Computed properties of HfZrNiCo (F-43m)

This crystal was derived from HfZrRuCo (F-43m) by replacing Ru by Ni.

The geometry is from r2SCAN (our DFT code, 500 eV cutoff) under symmetry constraints. Values from PBEsol (our DFT code) and the machine-learned potential MACE-MPA-0 follow a separate relaxation.

Computing times, on virtual CPUs of a shared Intel Xeon server
Method | k-points | One run
r2SCAN (our DFT code) | 11×11×11 | 1.7 min on 1 CPU
PBEsol (our DFT code) | 11×11×11 | 44 s on 1 CPU
r2SCAN+rVV10 (our DFT code) | 11×11×11 | 50 s on 1 CPU
RPA@PBEsol (VASP) | n/a | not given
MACE-MPA-0 | n/a | under 1 s on 1 CPU
PBEsol+DMFT (w2dynamics) | 16×16×16 | not given
One run is the wall time to compute the 4-atom cell from scratch, at fixed geometry with those k-points, plus any analysis of its bands, orbitals and charges, which differs between methods. The RPA's time for a cell covers about twenty starts of its program, on the primitive cell and several k-meshes, which count as one run. DMFT's k-points and times are for primitive cells, which can have fewer atoms, and one run covers its bands and all the iterations of its loop.

A machine-learned potential finds that this structure, once disturbed, distorts and gains at least 85 meV per atom. The properties listed below are for a state with no moment on Co or Ni. The Fermi velocity is from interpolated bands, which at times puts it 10 to 20% too low. The density of states is a broadened average over interpolated bands, and can be 20% or more from the value at the Fermi level itself. A review of the runs doubts the bulk modulus, shear modulus, volume per atom, density of states, mean Fermi velocity and formation energy from r2SCAN (our DFT code) and r2SCAN+rVV10 (our DFT code), as a missing or small moment may come from starting with too little spin, or none.

The crystal is cubic, F-43m (No. 216), with a = 6.322 Å. Its sites are Co 4c (1/4, 1/4, 1/4); Zr 4b (0, 0, 1/2); Ni 4d (1/4, 1/4, 3/4); Hf 4a (0, 0, 0).

Property | r2SCAN | PBEsol | MACE-MPA-0
Formation energy (eV/atom) | −0.276 | −0.366 | −0.354
Volume per atom (Å³) | 15.79 | 15.45 | 16.21
Bulk modulus (GPa) | 161 | 166 | 138
Density of states at E_F (states/eV per atom) | 0.95 | 1.00 | n/a
Shear modulus (GPa) | 43 | 43 | 36
Debye temperature from elasticity (K) | 275 | 273 | 253
Highest phonon at Γ (cm⁻¹) | n/a | 197 | 156
Mean Fermi velocity (10⁵ m/s) | 3.7 | 3.7 | n/a

It has no band gap in r2SCAN, and the states at the Fermi level are mainly Co d, Zr d and Hf d. Dynamical mean-field theory (PBEsol+DMFT in w2dynamics; U = 7.3 eV and J = 0.88 eV on Co d; U = 8.5 eV and J = 0.93 eV on Ni d) describes the paramagnet at 600 K. Such results depend on U and J. The paramagnet is a Fermi liquid. It has a mass enhancement of 1.3 and no large unscreened d moment.

At 0 K, PBEsol finds no imaginary vibration at the zone centre, though MACE-MPA-0 finds it unstable, with imaginary vibration in a supercell of 32 atoms (down to 49i cm⁻¹). The RPA's numerical error is about 5 meV per atom in a crystal with a clear gap and 15 in one without (40 in a magnetic metal), or at times three times that, so it doesn't resolve smaller differences. Its formation energies count from magnetic elements whose own energies can be 0.1 to 0.2 eV per atom off. In RPA@PBEsol (VASP), at the r2SCAN geometry and so with some strain energy, this crystal's formation energy from the elements is −0.323 eV/atom.